Orthorhombic Zn2InN from first principles

The starting structure is that of Ca2InN (Cmcm), with Ca replaced by Zn.

How was it computed?
We optimised the atoms and lattice with plane-wave PBE in VASP, keeping the symmetry. For comparison we relaxed it with the machine-learned potential PET-MAD-S 1.6.

Computing times, on virtual CPUs of a shared server
Method | k-points | One run
PBE (VASP) | 11×10×11 | 2.7 min on 8 CPUs
PET-MAD-S 1.6 | n/a | under 1 s on 1 CPU
One run is the wall time to compute the 8-atom cell from scratch, at fixed geometry with those k-points, plus any analysis of its bands, orbitals and charges, which differs between methods.

A machine-learned potential finds that this structure, once disturbed, distorts and gains at least 39 meV per atom. The density of states is a broadened average over interpolated bands, and can be 20% or more from the value at the Fermi level itself.

What does the calculation predict?
Formation energy (eV/atom): PBE gives 0.209, PET-MAD-S 1.6 gives 0.084
Volume per atom (Å³): PBE gives 16.99, PET-MAD-S 1.6 gives 16.05
Bulk modulus (GPa): PET-MAD-S 1.6 gives 74
Density of states at E_F (states/eV per atom): PBE gives 0.23

It has no band gap in PBE.

What is known of its stability?
At 0 K, PET-MAD-S 1.6 finds it unstable, with imaginary vibration at the zone centre (down to 50i cm⁻¹). In PBE it is unstable against its elements.

Where are the atoms?
The crystal is orthorhombic (Cmcm). Its primitive cell in POSCAR format:
Zn2InN
1.0
3.2642 0 0
0 0 3.7071
1.6321 -11.2326 0
N Zn In
2 4 2
Direct
0.8036 0.25 0.3927
0.1964 0.75 0.6073
0.2251 0.25 0.5499
0.7749 0.75 0.4501
0.3637 0.25 0.2725
0.6363 0.75 0.7275
0.0563 0.25 0.8874
0.9437 0.75 0.1126